Crystal record: Na6Cl5Br (C2/m)

The starting structure is that of NaCl (Fm-3m), with 1/6 of the Cl replaced by Br in one ordered arrangement.

The geometry is from PBEsol (our DFT code, 420 eV cutoff) under symmetry constraints. Single-point runs followed with the hybrid HSE06@PBE (GPAW) and r2SCAN (VASP). Values from the machine-learned potential SevenNet-0 follow a separate relaxation.

Computing times, on virtual CPUs of a shared Intel Xeon (Granite Rapids) server
Method | k-points | One run
PBEsol (our DFT code) | 7×7×3 | 1.9 min on 1 CPU
r2SCAN (VASP) | 7×7×3 | not given
HSE06@PBE (GPAW) | 4×4×2 | not given
SevenNet-0 | n/a | under 1 s on 1 CPU
One run is the wall time to compute the 12-atom cell from scratch, at fixed geometry with those k-points, plus any analysis of its bands, orbitals and charges, which differs between methods.

The formation energy's elemental references include the Br2 molecule.

The crystal is monoclinic (C2/m). Its primitive cell in extended XYZ format, in Å:
12
Lattice="6.6334 -2.0003 0.0001 6.6334 2.0003 0.0001 -4.8242 0 10.2432" pbc="T T T"
Na 6.036 0 5.971
Na -1.201 0 2.631
Na 8.536 0 0.908
Na -0.093 0 9.336
Na 9.644 0 7.612
Na 2.407 0 4.272
Cl 7.252 0 3.443
Cl 4.801 0 8.503
Cl 1.191 0 6.8
Cl -2.412 0 5.122
Cl 3.641 0 1.74
Br 0 0 0

At 0 K, PBEsol finds no imaginary vibration at the zone centre.

Property | Method and value
Band gap (eV) | PBEsol gives 4.47, HSE06@PBE gives 5.77, r2SCAN gives 5.41
Formation energy (eV/atom) | PBEsol gives −1.819, SevenNet-0 gives −1.839
Volume per atom (Å³) | PBEsol gives 22.65, SevenNet-0 gives 23.76
Mean static permittivity | PBEsol gives 6.2
Bulk modulus (GPa) | PBEsol gives 25, SevenNet-0 gives 23
Harmonic-mean electron mass (m_e) | PBEsol gives 0.375
Mean electronic permittivity | PBEsol gives 2.63

In PBEsol the gap is direct; the valence edge is mainly Br p; the conduction edge is mainly Na s and Cl s. Local-orbital RPBE in the program SIESTA disagrees on the volume per atom, giving 25.86 Å³.